Crystal record: Ba2GeBi2 (C2/m)

The starting structure is a calculated one from the Alexandria database (agm005961390).

We optimised the atoms and lattice with plane-wave r2SCAN in our DFT code, keeping the symmetry. For comparison we relaxed it with PBEsol (our DFT code) and the machine-learned potential PET-OMAD-S+D3(BJ).

Computing times, on virtual CPUs of a shared AMD EPYC server
Method | k-points | One run
r2SCAN (our DFT code) | 6×6×2 | 96 s on 1 CPU
r2SCAN (VASP) | 6×6×2 | not given
PBEsol (our DFT code) | 6×6×2 | 58 s on 1 CPU
r2SCAN+SOC (our DFT code) | 6×6×2 | 2 min on 2 CPUs
sX-LDA (VASP) | 3×3×1 | not given
HSE06 (our DFT code) | 5×5×2 | 1.9 min on 4 CPUs
PET-OMAD-S+D3(BJ) | n/a | under 1 s on 1 CPU
One run is the wall time to compute the 10-atom cell from scratch, at fixed geometry with those k-points, plus any analysis of its bands, orbitals and charges, which differs between methods. Semilocal runs correct the energies, forces and stresses of HSE06 (our DFT code) for a coarse k-mesh, and a single run's time leaves them out.

The crystal is monoclinic (C2/m). Its primitive cell in extended XYZ format, in Å:
10
Lattice="6.5374 -2.3198 0.118 6.5374 2.3198 0.118 -5.1131 0 12.3028" pbc="T T T"
Ge 4.798 0 2.959
Ge 3.164 0 9.58
Ba -1.037 0 5.024
Ba 8.999 0 7.515
Ba -0.251 0 10.51
Ba 8.213 0 2.029
Bi -3.758 0 11.115
Bi 11.72 0 1.424
Bi 2.479 0 4.52
Bi 5.482 0 8.019

Property | Method and value
Formation energy (eV/atom) | r2SCAN gives −0.808, PBEsol gives −0.701, PET-OMAD-S+D3(BJ) gives −0.705
Volume per atom (Å³) | r2SCAN gives 37.60, PBEsol gives 35.77, PET-OMAD-S+D3(BJ) gives 33.88
Bulk modulus (GPa) | PBEsol gives 32, PET-OMAD-S+D3(BJ) gives 33
Shear modulus (GPa) | PBEsol gives 14, PET-OMAD-S+D3(BJ) gives 15
Debye temperature from elasticity (K) | PBEsol gives 140, PET-OMAD-S+D3(BJ) gives 146
Highest TO phonon at Γ (cm⁻¹) | PBEsol gives 171, PET-OMAD-S+D3(BJ) gives 177

It has no band gap in r2SCAN. It has none in HSE06 either.

At 0 K, PBEsol finds no imaginary vibration at the zone centre.